Monoclinic CuMoP2S6 from first principles

This crystal was derived from CuCrP2S6 (C2; itself made from AgCrP2Se6 by substitution) by replacing Cr by Mo.

VASP relaxed the cell in rev-vdW-DF2, with PBE PAW potentials (P, S, Cu, Mo_sv), a 500 eV cutoff, Gaussian smearing of 0.1 eV.

Computing times, on virtual CPUs of a shared server
Method | k-points | One run
rev-vdW-DF2 (VASP) | 7×7×5 | 5 min on 16 CPUs
One run is the wall time to compute the 10-atom cell from scratch, at fixed geometry with those k-points, plus any analysis of its bands, orbitals and charges, which differs between methods.

A machine-learned potential finds that this structure, once disturbed, distorts and gains at least 11 meV per atom. The formation energy's elemental references include orthorhombic P and the S8 molecule. The spins were started parallel, and another order may lie lower.

Band gap (eV): rev-vdW-DF2 gives 0.21
Formation energy (eV/atom): rev-vdW-DF2 gives −0.343
Spin moment per atom (μB): rev-vdW-DF2 gives 0.30
Volume per atom (Å³): rev-vdW-DF2 gives 19.43

The rev-vdW-DF2 gap is so narrow that the bands may be crossed or inverted.

{"space_group": "C2 (No. 5)", "abc_angstrom": [5.905, 10.378, 6.621], "angles": [90, 106.78, 90], "sites": [["P", "4c", 0.0544, 0.9972, 0.1737], ["S", "4c", 0.2424, 0.3324, 0.7451], ["S", "4c", 0.245, 0.1649, 0.2513], ["S", "4c", 0.2411, 0.4923, 0.2473], ["Mo", "2a", 0, 0.3276, 0], ["Cu", "2a", 0, 0.6987, 0]]}

Cu has 6 S at 2.37 to 2.82 Å; Mo has 6 S at 2.51 Å.